In6MnSi2O9 (Fm-3m)

The starting structure is that of In6PtGe2O9 (Fm-3m), with Pt replaced by Mn, and Ge replaced by Si.

VASP relaxed the atoms and the lattice in PBE+U, with PBE PAW potentials (O, Si, Mn_pv, In_d), a 520 eV cutoff, Gaussian smearing of 0.05 eV, U = 3.9 eV on Mn d and 4×4×4 k-points along the computed cell's own vectors. r2SCAN was run once at that geometry, with no U, from the same starting spins. The spins are collinear and spin–orbit coupling is left out, so no moment has an orbital part. An atom's moment is the part within a sphere round it, so the atoms' moments needn't add up to the cell's. In a test, such moments on V to Ni lay typically 0.2 to 0.4 μB from measured ordered moments.

Computing times, on virtual CPUs of a shared server
Method | k-points | Work | Runs | Total CPU time
PBE+U (VASP) | 4×4×4 | 1 cell of 18 atoms, relaxed | 2 | 12 min
r2SCAN (VASP) | 4×4×4 | 1 cell of 18 atoms, fixed geometry | 1 | 15 min
A total includes any relaxation, mostly from another method's geometry, and further runs for band edges, spin states, other properties or references, whose cells and meshes can differ.

The PBE+U formation energy is against the pure elements, each relaxed by the same method but with no U on Mn. It includes the fitted corrections of Wang et al. (2021) that the Materials Project uses: −0.687 eV for each O and −1.668 eV for each Mn. In a test on known compounds, such values lay typically 0.05 eV per atom from measured enthalpies, and over 0.18 in one case of ten. It doesn't show whether the crystal is stable against other compounds.

Net spin moment of the 18-atom cell: PBE+U gives 3.00 μB, r2SCAN gives 3.00 μB
Formation energy: PBE+U gives −1.936 eV/atom
Volume: PBE+U gives 14.69 Å³ per atom

In PBE+U the state given has parallel spins, and a gap at the computed k-points. Its spins started with sizes of 5 μB on Mn. The crystal was relaxed from a start with parallel spins. No other order was tried, so the true one is left open. The relaxation kept the symmetry of the atoms and their starting spins. Any distortions of under 0.02 Å were then averaged out.

The crystal is cubic (Fm-3m). Its 18-atom cell in JSON:
{"lattice_angstrom": [[0.0, 5.0948, 5.0948], [5.0948, 0.0, 5.0948], [5.0948, 5.0948, 0.0]], "species": ["O", "O", "O", "O", "O", "O", "O", "O", "O", "Si", "Si", "Mn", "In", "In", "In", "In", "In", "In"], "fractional": [[0.5, 0.5, 0.5], [0.6558, 0.0325, 0.6558], [0.3442, 0.3442, 0.3442], [0.9675, 0.3442, 0.3442], [0.3442, 0.3442, 0.9675], [0.3442, 0.9675, 0.3442], [0.6558, 0.6558, 0.0325], [0.6558, 0.6558, 0.6558], [0.0325, 0.6558, 0.6558], [0.25, 0.25, 0.25], [0.75, 0.75, 0.75], [0.0, 0.0, 0.0], [0.2631, 0.2631, 0.7369], [0.7369, 0.2631, 0.7369], [0.2631, 0.7369, 0.2631], [0.7369, 0.7369, 0.2631], [0.2631, 0.7369, 0.7369], [0.7369, 0.2631, 0.2631]]}

Spin moments in μB, in the same order of atoms:
PBE+U: −0.02 −0.04 −0.04 −0.04 −0.04 −0.04 −0.04 −0.04 −0.04 0.00 0.00 3.79 −0.10 −0.10 −0.10 −0.10 −0.10 −0.10
r2SCAN: −0.01 −0.02 −0.02 −0.02 −0.02 −0.02 −0.02 −0.02 −0.02 0.00 0.00 3.43 −0.08 −0.08 −0.08 −0.08 −0.08 −0.08